Relaxed structures: Sr2HfGeO6

In Sr2HfGeO6, a fraction x of the Sr atoms was replaced by Ca. Every composition used one cell of 10 atoms with 2 of these sites, and the atoms and the lattice relaxed.

SrCaHfGeO6 (F-43m), unstable to distortion according to a learned potential, relaxed in PBE (GPAW):
{"group": "F-43m", "cell": {"a": 7.941}, "sites": [["Ca", "4d", 0.25, 0.25, 0.75], ["Ge", "4b", 0, 0, 0.5], ["Hf", "4a", 0, 0, 0], ["O", "24f", 0, 0, 0.2598], ["Sr", "4c", 0.25, 0.25, 0.25]]}

Ca2HfGeO6 (Fm-3m), unstable to distortion according to a learned potential, relaxed in PBE (SIESTA):
{"group": "Fm-3m", "cell": {"a": 7.894}, "sites": [["Ca", "8c", 0.25, 0.25, 0.25], ["Ge", "4b", 0, 0, 0.5], ["Hf", "4a", 0, 0, 0], ["O", "24e", 0, 0, 0.2588]]}
